Relaxed structures: Mg3ZnGa4

One point defect at a time was put into Mg3ZnGa4: Zn vacancy; Mg-on-Ga antisite; O interstitial. The perfect cell has 32 atoms. Its lattice was held, and the atoms relaxed.

Mg3ZnGa4 (P-1), relaxed in r2SCAN:
{"group": "P-1", "cell": {"a": 3.097, "b": 5.52, "c": 9.247, "alpha": 107.37, "beta": 99.64, "gamma": 90.0}, "sites": [["Ga", "2i", 0.3777, 0.6367, 0.7559], ["Ga", "2i", 0.3784, 0.1192, 0.7559], ["Mg", "1a", 0, 0, 0], ["Mg", "2i", 0.2336, 0.7339, 0.4675], ["Zn", "1e", 0.5, 0.5, 0]]}

Mg3ZnGa4 (P-1), relaxed in PBEsol:
{"group": "P-1", "cell": {"a": 3.019, "b": 5.512, "c": 9.361, "alpha": 107.12, "beta": 99.28, "gamma": 90.0}, "sites": [["Ga", "2i", 0.3778, 0.6353, 0.7562], ["Ga", "2i", 0.3791, 0.1212, 0.7563], ["Mg", "1a", 0, 0, 0], ["Mg", "2i", 0.2349, 0.7353, 0.4705], ["Zn", "1e", 0.5, 0.5, 0]]}

Mg3ZnGa4 (P-1), relaxed in r2SCAN+D4:
{"group": "P-1", "cell": {"a": 3.068, "b": 5.501, "c": 9.225, "alpha": 107.35, "beta": 99.57, "gamma": 90.0}, "sites": [["Ga", "2i", 0.3771, 0.1193, 0.7558], ["Ga", "2i", 0.378, 0.6365, 0.7558], ["Mg", "1a", 0, 0, 0], ["Mg", "2i", 0.2344, 0.7342, 0.4681], ["Zn", "1e", 0.5, 0.5, 0]]}

A neutral Zn vacancy in Mg3ZnGa4 (P-1), 32-atom cell, relaxed in r2SCAN:
{"group": "P-1", "cell": {"a": 8.297, "b": 8.297, "c": 9.247, "alpha": 94.22, "beta": 108.88, "gamma": 96.58}, "sites": [["Ga", "2i", 0.0557, 0.5643, 0.7634], ["Ga", "2i", 0.0574, 0.0776, 0.7538], ["Ga", "2i", 0.2327, 0.6242, 0.2377], ["Ga", "2i", 0.2404, 0.137, 0.2432], ["Ga", "2i", 0.283, 0.3498, 0.7634], ["Ga", "2i", 0.2845, 0.8445, 0.7549], ["Ga", "2i", 0.4585, 0.4071, 0.2325], ["Ga", "2i", 0.4717, 0.9067, 0.2468], ["Mg", "2i", 0.0554, 0.1948, 0.4669], ["Mg", "2i", 0.1122, 0.3529, 0.9999], ["Mg", "2i", 0.2038, 0.566, 0.528], ["Mg", "2i", 0.295, 0.9236, 0.4664], ["Mg", "2i", 0.3887, 0.1347, 0.9992], ["Mg", "2i", 0.4439, 0.318, 0.5277], ["Zn", "1a", 0, 0, 0], ["Zn", "2i", 0.2261, 0.7781, 0.0014]]}

A neutral Zn vacancy in Mg3ZnGa4 (P-1), 32-atom cell, relaxed in PBEsol:
{"group": "P-1", "cell": {"a": 8.175, "b": 8.175, "c": 9.361, "alpha": 94.56, "beta": 108.52, "gamma": 95.21}, "sites": [["Ga", "2i", 0.0493, 0.5754, 0.762], ["Ga", "2i", 0.0514, 0.0828, 0.7538], ["Ga", "2i", 0.2272, 0.1494, 0.2426], ["Ga", "2i", 0.231, 0.6303, 0.239], ["Ga", "2i", 0.2872, 0.3472, 0.7642], ["Ga", "2i", 0.2913, 0.8398, 0.7558], ["Ga", "2i", 0.4648, 0.4056, 0.2294], ["Ga", "2i", 0.4801, 0.8991, 0.2459], ["Mg", "2i", 0.0543, 0.1911, 0.4715], ["Mg", "2i", 0.1151, 0.3606, 0.9973], ["Mg", "2i", 0.1998, 0.5644, 0.5253], ["Mg", "2i", 0.2979, 0.9274, 0.4665], ["Mg", "2i", 0.3801, 0.1274, 0.0008], ["Mg", "2i", 0.4445, 0.3188, 0.5228], ["Zn", "1a", 0, 0, 0], ["Zn", "2i", 0.2254, 0.781, 0.0022]]}

A neutral Zn vacancy in Mg3ZnGa4 (P-1), 32-atom cell, relaxed in r2SCAN+D4:
{"group": "P-1", "cell": {"a": 8.24, "b": 8.24, "c": 9.225, "alpha": 94.32, "beta": 108.83, "gamma": 96.24}, "sites": [["Ga", "2i", 0.0546, 0.566, 0.7629], ["Ga", "2i", 0.0564, 0.0784, 0.7534], ["Ga", "2i", 0.2327, 0.6249, 0.2381], ["Ga", "2i", 0.2379, 0.1394, 0.2433], ["Ga", "2i", 0.2847, 0.3486, 0.7637], ["Ga", "2i", 0.2865, 0.8428, 0.755], ["Ga", "2i", 0.4603, 0.4064, 0.2316], ["Ga", "2i", 0.4743, 0.9046, 0.2468], ["Mg", "2i", 0.055, 0.1942, 0.4678], ["Mg", "2i", 0.1129, 0.3546, 0.9994], ["Mg", "2i", 0.2028, 0.5653, 0.5273], ["Mg", "2i", 0.2956, 0.9242, 0.4663], ["Mg", "2i", 0.386, 0.1321, 0.9995], ["Mg", "2i", 0.444, 0.3184, 0.5264], ["Zn", "1a", 0, 0, 0], ["Zn", "2i", 0.2267, 0.7776, 0.0016]]}

A neutral Mg-on-Ga antisite in Mg3ZnGa4 (P-1), 32-atom cell, relaxed in r2SCAN:
32
Lattice="6.1936 5.5203 0 6.1936 -5.5203 0 -1.5484 -2.7601 -8.6881" pbc="T T T"
Zn 3.379 0.018 -8.682
Zn 2.902 -5.53 -8.633
Mg 4.637 2.745 -8.554
Mg 4.654 -2.649 -8.327
Ga 6.441 -4.137 -6.671
Ga 0.109 -1.412 -6.654
Ga 2.802 -1.443 -6.574
Ga 6.486 -1.376 -6.595
Ga 2.922 1.431 -6.613
Ga 6.342 1.404 -6.591
Ga 2.909 -4.076 -6.468
Ga 9.211 -1.416 -6.518
Mg 4.618 -0.049 -4.834
Mg 4.657 -5.514 -4.724
Mg 1.558 -0.03 -4.55
Mg 7.72 -0.031 -4.484
Mg 6.243 -2.839 -4.255
Mg 6.145 2.741 -4.153
Mg 9.323 -2.805 -4.123
Mg 3.075 -2.797 -3.87
Ga 4.931 -4.156 -2.12
Ga 7.745 -4.141 -2.099
Ga 8.053 -1.386 -2.076
Ga 1.237 -1.329 -2.112
Mg 5.176 -1.291 -2.077
Ga 10.801 -1.317 -2.142
Ga 7.322 1.234 -2.056
Ga 4.56 1.36 -2.123
Mg 3.086 -0.067 -0.108
Mg 9.328 0.137 -0.12
Zn 7.881 2.762 -0.071
Zn 7.165 -2.681 -0.032

A neutral Mg-on-Ga antisite in Mg3ZnGa4 (P-1), 32-atom cell, relaxed in PBEsol:
32
Lattice="6.0375 5.5119 0 6.0375 -5.5119 0 -1.5094 -2.7559 -8.818" pbc="T T T"
Zn 3.295 0.045 -8.777
Mg 4.539 2.671 -8.76
Zn 2.647 -5.579 -8.742
Mg 4.55 -2.539 -8.624
Ga 6.057 -4.119 -6.737
Ga -0.022 -1.376 -6.74
Ga 2.721 -1.427 -6.669
Ga 6.382 -1.397 -6.704
Ga 2.796 1.429 -6.677
Ga 6.254 1.421 -6.677
Ga 3.126 -4.096 -6.647
Ga 9.205 -1.429 -6.629
Mg 4.533 -0.032 -4.876
Mg 4.562 -5.517 -4.641
Mg 1.506 -0.016 -4.605
Mg 7.599 -0.018 -4.597
Mg 6.097 -2.802 -4.259
Mg 9.079 -2.799 -4.178
Mg 6.015 2.749 -4.198
Mg 3.029 -2.787 -4.091
Ga 1.412 -1.36 -2.155
Ga 10.525 -1.359 -2.15
Ga 4.711 -4.169 -2.114
Ga 7.592 -4.159 -2.114
Ga 7.747 -1.365 -2.134
Mg 4.817 -1.325 -2.099
Ga 7.314 1.3 -2.141
Ga 4.453 1.384 -2.139
Zn 6.867 -2.679 -0.065
Mg 9.076 0.003 -0.082
Mg 3.018 -0.002 -0.043
Zn 7.549 2.768 -0.023

A neutral O interstitial in Mg3ZnGa4 (P-1), 32-atom cell, relaxed in r2SCAN:
33
Lattice="6.1936 5.5203 0 6.1936 -5.5203 0 -1.5484 -2.7601 -8.6881" pbc="T T T"
Zn 3.214 -5.61 -8.657
Zn 2.681 -0.027 -8.673
Zn 6.625 0.005 -8.653
Mg 1.535 -2.791 -8.51
Mg 7.762 -2.758 -8.426
Ga 5.753 -1.55 -6.792
Ga 3.122 -1.477 -6.598
Ga 3.28 1.373 -6.59
Ga 5.972 1.501 -6.623
Ga 3.259 -4.172 -6.527
Ga 6.066 -4.209 -6.539
Ga 9.624 -1.457 -6.501
Ga 0.004 -1.382 -6.549
O 6.218 -1.258 -4.926
Mg 7.745 -0.06 -4.707
Mg 1.593 0.018 -4.65
Mg 4.697 -5.532 -4.465
Mg 4.683 -0.077 -4.523
Mg 2.986 -2.824 -4.106
Mg 9.389 -2.825 -4.093
Mg 6.199 2.699 -4.104
Mg 6.212 -2.796 -3.708
Ga 1.391 -1.386 -2.093
Ga 1.902 1.259 -2.108
Ga 4.717 1.27 -2.06
Ga 7.652 1.272 -2.079
Ga 4.269 -4.251 -2.044
Ga 4.144 -1.392 -2.026
Ga 11.006 -1.399 -2.039
Ga 8.247 -1.318 -2.046
Mg 6.155 -0.313 -0.204
Mg 6.213 -5.408 -0.106
Zn 7.556 -2.807 -0.063

A neutral O interstitial in Mg3ZnGa4 (P-1), 32-atom cell, relaxed in PBEsol:
33
Lattice="6.0375 5.5119 0 6.0375 -5.5119 0 -1.5094 -2.7559 -8.818" pbc="T T T"
Zn 3.128 -5.617 -8.78
Zn 6.484 0.025 -8.768
Mg 1.498 -2.792 -8.688
Mg 7.557 -2.687 -8.614
Ga 5.58 -1.508 -6.898
Ga 2.95 -1.451 -6.689
Ga 0.103 -1.375 -6.653
Ga 3.054 1.367 -6.673
Ga 5.822 1.486 -6.71
Ga 3.121 -4.164 -6.641
Ga 6.059 -4.187 -6.641
Ga 9.396 -1.469 -6.609
O 6.056 -1.253 -5.022
Mg 7.573 -0.055 -4.734
Mg 4.593 -5.522 -4.566
Mg 4.543 -0.053 -4.582
Mg 1.554 -0.012 -4.626
Mg 2.948 -2.827 -4.171
Mg 6.051 2.699 -4.193
Mg 9.149 -2.824 -4.15
Mg 6.065 -2.811 -3.832
Ga 4.253 -4.252 -2.097
Ga 1.363 -1.415 -2.118
Ga 4.11 -1.403 -2.059
Ga 10.735 -1.403 -2.099
Ga 7.994 -1.336 -2.064
Ga 1.801 1.264 -2.116
Ga 4.649 1.277 -2.079
Ga 7.44 1.289 -2.097
Mg 6.01 -0.308 -0.157
Mg 6.051 -5.463 -0.075
Zn 7.313 -2.825 -0.038
Zn 4.047 2.752 -0.004
